Relaxed structures: TiSn3O8

Biaxial strain was applied to TiSn3O8 in the (001) plane. Positive strain is tensile. Indices refer to the conventional cell of the ordered crystal (Immm). On the tetragonal axes of the simpler crystal in which Ti and Sn aren't told apart, (001) is of the type {110}. The atoms and the rest of the lattice relaxed, so that the only stress is the imposed one.

TiSn3O8 (Immm), -2% biaxial strain in the (001) plane, relaxed in HSE06 (VASP):
{"group": "Immm", "cell": {"a": 6.151, "b": 6.527, "c": 6.728}, "sites": [["O", "4g", 0, 0.2986, 0], ["O", "4h", 0, 0.1967, 0.5], ["O", "8m", 0.2388, 0, 0.1918], ["Sn", "2b", 0, 0.5, 0.5], ["Sn", "4f", 0.249, 0.5, 0], ["Ti", "2a", 0, 0, 0]]}

TiSn3O8 (Immm), -2% biaxial strain in the (001) plane, relaxed in PBEsol (VASP):
{"group": "Immm", "cell": {"a": 6.184, "b": 6.55, "c": 6.747}, "sites": [["O", "4g", 0, 0.298, 0], ["O", "4h", 0, 0.1966, 0.5], ["O", "8m", 0.2378, 0, 0.1916], ["Sn", "2b", 0, 0.5, 0.5], ["Sn", "4f", 0.2485, 0.5, 0], ["Ti", "2a", 0, 0, 0]]}

TiSn3O8 (Immm), -2% biaxial strain in the (001) plane, relaxed in r2SCAN (VASP):
{"group": "Immm", "cell": {"a": 6.179, "b": 6.545, "c": 6.743}, "sites": [["O", "4g", 0, 0.2985, 0], ["O", "4h", 0, 0.1967, 0.5], ["O", "8m", 0.2392, 0, 0.1922], ["Sn", "2b", 0, 0.5, 0.5], ["Sn", "4f", 0.2489, 0.5, 0], ["Ti", "2a", 0, 0, 0]]}

TiSn3O8 (Immm), -1% biaxial strain in the (001) plane, relaxed in HSE06 (VASP):
{"group": "Immm", "cell": {"a": 6.213, "b": 6.594, "c": 6.701}, "sites": [["O", "4g", 0, 0.2992, 0], ["O", "4h", 0, 0.1965, 0.5], ["O", "8m", 0.2388, 0, 0.191], ["Sn", "2b", 0, 0.5, 0.5], ["Sn", "4f", 0.2492, 0.5, 0], ["Ti", "2a", 0, 0, 0]]}

TiSn3O8 (Immm), -1% biaxial strain in the (001) plane, relaxed in PBEsol (VASP):
{"group": "Immm", "cell": {"a": 6.248, "b": 6.617, "c": 6.72}, "sites": [["O", "4g", 0, 0.2986, 0], ["O", "4h", 0, 0.1964, 0.5], ["O", "8m", 0.2378, 0, 0.1907], ["Sn", "2b", 0, 0.5, 0.5], ["Sn", "4f", 0.2486, 0.5, 0], ["Ti", "2a", 0, 0, 0]]}

TiSn3O8 (Immm), -1% biaxial strain in the (001) plane, relaxed in r2SCAN (VASP):
{"group": "Immm", "cell": {"a": 6.242, "b": 6.612, "c": 6.716}, "sites": [["O", "4g", 0, 0.299, 0], ["O", "4h", 0, 0.1966, 0.5], ["O", "8m", 0.2392, 0, 0.1914], ["Sn", "2b", 0, 0.5, 0.5], ["Sn", "4f", 0.2491, 0.5, 0], ["Ti", "2a", 0, 0, 0]]}

TiSn3O8 (Immm), +1% biaxial strain in the (001) plane, relaxed in HSE06 (VASP):
{"group": "Immm", "cell": {"a": 6.339, "b": 6.649, "c": 6.727}, "sites": [["O", "4i", 0, 0, 0.3004], ["O", "4j", 0, 0.5, 0.1962], ["O", "8n", 0.2388, 0.1895, 0], ["Sn", "2b", 0, 0.5, 0.5], ["Sn", "4f", 0.2495, 0, 0.5], ["Ti", "2a", 0, 0, 0]]}

TiSn3O8 (Immm), +1% biaxial strain in the (001) plane, relaxed in PBEsol (VASP):
{"group": "Immm", "cell": {"a": 6.374, "b": 6.667, "c": 6.751}, "sites": [["O", "4i", 0, 0, 0.2997], ["O", "4j", 0, 0.5, 0.1961], ["O", "8n", 0.2379, 0.1891, 0], ["Sn", "2b", 0, 0.5, 0.5], ["Sn", "4f", 0.2489, 0, 0.5], ["Ti", "2a", 0, 0, 0]]}

TiSn3O8 (Immm), +1% biaxial strain in the (001) plane, relaxed in r2SCAN (VASP):
{"group": "Immm", "cell": {"a": 6.368, "b": 6.665, "c": 6.745}, "sites": [["O", "4i", 0, 0, 0.3002], ["O", "4j", 0, 0.5, 0.1963], ["O", "8n", 0.2392, 0.1899, 0], ["Sn", "2b", 0, 0.5, 0.5], ["Sn", "4f", 0.2494, 0, 0.5], ["Ti", "2a", 0, 0, 0]]}

TiSn3O8 (Immm), +2% biaxial strain in the (001) plane, relaxed in HSE06 (VASP):
{"group": "Immm", "cell": {"a": 6.402, "b": 6.624, "c": 6.793}, "sites": [["O", "4i", 0, 0, 0.3011], ["O", "4j", 0, 0.5, 0.196], ["O", "8n", 0.2388, 0.1888, 0], ["Sn", "2b", 0, 0.5, 0.5], ["Sn", "4f", 0.2496, 0, 0.5], ["Ti", "2a", 0, 0, 0]]}

TiSn3O8 (Immm), +2% biaxial strain in the (001) plane, relaxed in PBEsol (VASP):
{"group": "Immm", "cell": {"a": 6.437, "b": 6.642, "c": 6.817}, "sites": [["O", "4i", 0, 0, 0.3004], ["O", "4j", 0, 0.5, 0.196], ["O", "8n", 0.2378, 0.1883, 0], ["Sn", "2b", 0, 0.5, 0.5], ["Sn", "4f", 0.249, 0, 0.5], ["Ti", "2a", 0, 0, 0]]}

TiSn3O8 (Immm), +2% biaxial strain in the (001) plane, relaxed in r2SCAN (VASP):
{"group": "Immm", "cell": {"a": 6.431, "b": 6.64, "c": 6.812}, "sites": [["O", "4i", 0, 0, 0.3009], ["O", "4j", 0, 0.5, 0.1961], ["O", "8n", 0.2392, 0.1891, 0], ["Sn", "2b", 0, 0.5, 0.5], ["Sn", "4f", 0.2495, 0, 0.5], ["Ti", "2a", 0, 0, 0]]}

TiSn3O8 (Immm), +2% biaxial strain in the (001) plane, other dimensions held, relaxed in HSE06 (VASP):
{"group": "Immm", "cell": {"a": 6.402, "b": 6.675, "c": 6.793}, "sites": [["O", "4i", 0, 0, 0.3013], ["O", "4j", 0, 0.5, 0.1957], ["O", "8n", 0.2387, 0.1887, 0], ["Sn", "2b", 0, 0.5, 0.5], ["Sn", "4f", 0.2496, 0, 0.5], ["Ti", "2a", 0, 0, 0]]}

TiSn3O8 (Immm), +2% biaxial strain in the (001) plane, other dimensions held, relaxed in PBEsol (VASP):
{"group": "Immm", "cell": {"a": 6.437, "b": 6.693, "c": 6.817}, "sites": [["O", "4i", 0, 0, 0.3006], ["O", "4j", 0, 0.5, 0.1957], ["O", "8n", 0.2377, 0.1883, 0], ["Sn", "2b", 0, 0.5, 0.5], ["Sn", "4f", 0.2489, 0, 0.5], ["Ti", "2a", 0, 0, 0]]}

TiSn3O8 (Immm), +2% biaxial strain in the (001) plane, other dimensions held, relaxed in r2SCAN (VASP):
{"group": "Immm", "cell": {"a": 6.431, "b": 6.69, "c": 6.812}, "sites": [["O", "4i", 0, 0, 0.3011], ["O", "4j", 0, 0.5, 0.1959], ["O", "8n", 0.2391, 0.1891, 0], ["Sn", "2b", 0, 0.5, 0.5], ["Sn", "4f", 0.2495, 0, 0.5], ["Ti", "2a", 0, 0, 0]]}
